Relaxed structures: CsHF

A uniaxial stress strained CsHF along [100]. Positive strain is tensile. Indices refer to the conventional cell of the ordered crystal (C2/m). On the tetragonal axes of the simpler crystal in which H and F aren't told apart, [100] is of the type <110>. The atoms and the rest of the lattice relaxed, so that the only stress is the imposed one.

CsHF (C2/m), relaxed in vdW-DF3-opt1 (Quantum ESPRESSO, second run):
{"group": "C2/m", "cell": {"a": 5.787, "b": 5.787, "c": 8.199, "beta": 109.47}, "sites": [["Cs", "4i", 0.1532, 0, 0.2955], ["F", "4i", 0.1744, 0.5, 0.3396], ["H", "4i", 0.0265, 0.5, 0.0497]]}

CsHF (C2/m), relaxed in LDA (CP2K) (doubtful: it relaxed to a cell whose proportions differ from the given one's by over 8%):
{"group": "C2/m", "cell": {"a": 5.716, "b": 5.697, "c": 7.685, "beta": 105.05}, "sites": [["Cs", "4i", 0.1746, 0, 0.2912], ["F", "4i", 0.1901, 0.5, 0.3335], ["H", "4i", 0.0339, 0.5, 0.0506]]}

CsHF (C2/m), -1.5% uniaxial strain along [100], relaxed in PBEsol (our DFT code):
{"group": "C2/m", "cell": {"a": 5.747, "b": 5.859, "c": 8.548, "beta": 109.62}, "sites": [["Cs", "4i", 0.1536, 0, 0.3068], ["F", "4i", 0.1692, 0.5, 0.338], ["H", "4i", 0.0241, 0.5, 0.048]]}

CsHF (C2/m), -1.5% uniaxial strain along [100], relaxed in vdW-DF3-opt1 (Quantum ESPRESSO, second run):
{"group": "C2/m", "cell": {"a": 5.7, "b": 5.806, "c": 8.233, "beta": 110.23}, "sites": [["Cs", "4i", 0.1473, 0, 0.294], ["F", "4i", 0.1705, 0.5, 0.3404], ["H", "4i", 0.025, 0.5, 0.0498]]}

CsHF (C2/m), -0.75% uniaxial strain along [100], relaxed in PBEsol (our DFT code):
{"group": "C2/m", "cell": {"a": 5.791, "b": 5.846, "c": 8.546, "beta": 109.6}, "sites": [["Cs", "4i", 0.1546, 0, 0.3073], ["F", "4i", 0.1697, 0.5, 0.3378], ["H", "4i", 0.0243, 0.5, 0.048]]}

CsHF (C2/m), -0.75% uniaxial strain along [100], relaxed in vdW-DF3-opt1 (Quantum ESPRESSO, second run):
{"group": "C2/m", "cell": {"a": 5.744, "b": 5.796, "c": 8.219, "beta": 109.91}, "sites": [["Cs", "4i", 0.15, 0, 0.2948], ["F", "4i", 0.1722, 0.5, 0.34], ["H", "4i", 0.0257, 0.5, 0.0497]]}

CsHF (C2/m), -0.75% uniaxial strain along [100], relaxed in LDA (CP2K) (doubtful: it relaxed to a cell whose proportions differ from the given one's by over 8%):
{"group": "C2/m", "cell": {"a": 5.674, "b": 5.706, "c": 7.688, "beta": 105.01}, "sites": [["Cs", "4i", 0.174, 0, 0.2908], ["F", "4i", 0.1899, 0.5, 0.3338], ["H", "4i", 0.0339, 0.5, 0.0506]]}

CsHF (C2/m), +0.75% uniaxial strain along [100], relaxed in PBEsol (our DFT code):
{"group": "C2/m", "cell": {"a": 5.878, "b": 5.822, "c": 8.539, "beta": 109.59}, "sites": [["Cs", "4i", 0.1564, 0, 0.3082], ["F", "4i", 0.1708, 0.5, 0.3376], ["H", "4i", 0.0246, 0.5, 0.048]]}

CsHF (C2/m), +0.75% uniaxial strain along [100], relaxed in vdW-DF3-opt1 (Quantum ESPRESSO, second run):
{"group": "C2/m", "cell": {"a": 5.83, "b": 5.777, "c": 8.168, "beta": 108.92}, "sites": [["Cs", "4i", 0.1569, 0, 0.296], ["F", "4i", 0.1772, 0.5, 0.3392], ["H", "4i", 0.0275, 0.5, 0.0496]]}

CsHF (C2/m), +0.75% uniaxial strain along [100], relaxed in LDA (CP2K) (doubtful: it relaxed to a cell whose proportions differ from the given one's by over 8%):
{"group": "C2/m", "cell": {"a": 5.761, "b": 5.688, "c": 7.673, "beta": 105.04}, "sites": [["Cs", "4i", 0.1759, 0, 0.2916], ["F", "4i", 0.1912, 0.5, 0.3331], ["H", "4i", 0.0337, 0.5, 0.0506]]}

CsHF (C2/m), +1.5% uniaxial strain along [100], relaxed in PBEsol (our DFT code) (doubtful):
{"group": "C2/m", "cell": {"a": 5.922, "b": 5.81, "c": 8.529, "beta": 109.51}, "sites": [["Cs", "4i", 0.1577, 0, 0.3084], ["F", "4i", 0.1717, 0.5, 0.3376], ["H", "4i", 0.0249, 0.5, 0.0481]]}

CsHF (C2/m), +1.5% uniaxial strain along [100], relaxed in vdW-DF3-opt1 (Quantum ESPRESSO, second run):
{"group": "C2/m", "cell": {"a": 5.875, "b": 5.768, "c": 8.136, "beta": 108.34}, "sites": [["Cs", "4i", 0.1607, 0, 0.2964], ["F", "4i", 0.1801, 0.5, 0.3387], ["H", "4i", 0.0284, 0.5, 0.0496]]}

CsHF (C2/m), +1.5% uniaxial strain along [100], relaxed in LDA (CP2K) (doubtful: it relaxed to a cell whose proportions differ from the given one's by over 8%):
{"group": "C2/m", "cell": {"a": 5.806, "b": 5.68, "c": 7.651, "beta": 104.82}, "sites": [["Cs", "4i", 0.1782, 0, 0.2918], ["F", "4i", 0.1936, 0.5, 0.3324], ["H", "4i", 0.0342, 0.5, 0.0505]]}

CsHF (C2/m), +1.5% uniaxial strain along [100], other dimensions held, relaxed in PBEsol (our DFT code):
{"group": "C2/m", "cell": {"a": 5.922, "b": 5.834, "c": 8.532, "beta": 109.39}, "sites": [["Cs", "4i", 0.1588, 0, 0.3091], ["F", "4i", 0.1726, 0.5, 0.3376], ["H", "4i", 0.0251, 0.5, 0.048]]}

CsHF (C2/m), +1.5% uniaxial strain along [100], other dimensions held, relaxed in vdW-DF3-opt1 (Quantum ESPRESSO, second run):
{"group": "C2/m", "cell": {"a": 5.874, "b": 5.786, "c": 8.219, "beta": 109.87}, "sites": [["Cs", "4i", 0.1535, 0, 0.2969], ["F", "4i", 0.174, 0.5, 0.3391], ["H", "4i", 0.0263, 0.5, 0.0497]]}

CsHF (C2/m), +1.5% uniaxial strain along [100], other dimensions held, relaxed in r2SCAN (our DFT code) (doubtful):
{"group": "C2/m", "cell": {"a": 5.976, "b": 5.888, "c": 8.642, "beta": 109.37}, "sites": [["Cs", "4i", 0.1583, 0, 0.309], ["F", "4i", 0.1724, 0.5, 0.3381], ["H", "4i", 0.0241, 0.5, 0.0462]]}

CsHF (C2/m), +1.5% uniaxial strain along [100], other dimensions held, relaxed in LDA (CP2K) (doubtful: it relaxed to a cell whose proportions differ from the given one's by over 8%):
{"group": "C2/m", "cell": {"a": 5.802, "b": 5.697, "c": 7.71, "beta": 105.61}, "sites": [["Cs", "4i", 0.1749, 0, 0.2926], ["F", "4i", 0.1902, 0.5, 0.3332], ["H", "4i", 0.0333, 0.5, 0.0507]]}
